Relaxed structures: GeSiN2O

A uniaxial stress strained GeSiN2O along [010]. Positive strain is tensile. Indices refer to the conventional cell of the ordered crystal (P21). The atoms and the rest of the lattice relaxed, so that the only stress is the imposed one.

GeSiN2O (P21), -2% uniaxial strain along [010], relaxed in PBEsol (GPAW) (doubtful):
{"group": "P2_1", "cell": {"a": 5.405, "b": 4.901, "c": 5.416, "beta": 116.74}, "sites": [["Ge", "2a", 0.0197, 0.2267, 0.6776], ["N", "2a", 0.0863, 0.8623, 0.672], ["N", "2a", 0.348, 0.3827, 0.9269], ["O", "2a", 0.2451, 0.8082, 0.2252], ["Si", "2a", 0.3332, 0.7274, 0.9808]]}

GeSiN2O (P21), -1% uniaxial strain along [010], relaxed in PBEsol (GPAW) (doubtful):
{"group": "P2_1", "cell": {"a": 5.398, "b": 4.951, "c": 5.412, "beta": 116.72}, "sites": [["Ge", "2a", 0.0214, 0.2261, 0.6775], ["N", "2a", 0.088, 0.8646, 0.6714], ["N", "2a", 0.3486, 0.385, 0.9251], ["O", "2a", 0.2433, 0.8044, 0.2238], ["Si", "2a", 0.3331, 0.7272, 0.9796]]}

GeSiN2O (P21), +1% uniaxial strain along [010], relaxed in PBEsol (GPAW) (doubtful):
{"group": "P2_1", "cell": {"a": 5.38, "b": 5.051, "c": 5.399, "beta": 116.7}, "sites": [["Ge", "2a", 0.0246, 0.2252, 0.6771], ["N", "2a", 0.0909, 0.8689, 0.6707], ["N", "2a", 0.3498, 0.3896, 0.9219], ["O", "2a", 0.2414, 0.7965, 0.2228], ["Si", "2a", 0.3329, 0.727, 0.9778]]}

GeSiN2O (P21), +2% uniaxial strain along [010], relaxed in PBEsol (GPAW) (doubtful):
{"group": "P2_1", "cell": {"a": 5.372, "b": 5.101, "c": 5.395, "beta": 116.68}, "sites": [["Ge", "2a", 0.0263, 0.2249, 0.6769], ["N", "2a", 0.0924, 0.871, 0.6701], ["N", "2a", 0.3505, 0.3917, 0.9202], ["O", "2a", 0.2396, 0.7926, 0.2214], ["Si", "2a", 0.3327, 0.727, 0.9766]]}

GeSiN2O (P21), +2% uniaxial strain along [010], other dimensions held, relaxed in PBEsol (GPAW) (doubtful):
{"group": "P2_1", "cell": {"a": 5.387, "b": 5.101, "c": 5.406, "beta": 116.8}, "sites": [["Ge", "2a", 0.0262, 0.2252, 0.6769], ["N", "2a", 0.0934, 0.8715, 0.6699], ["N", "2a", 0.3507, 0.392, 0.9193], ["O", "2a", 0.2386, 0.7915, 0.2204], ["Si", "2a", 0.3327, 0.7271, 0.9768]]}
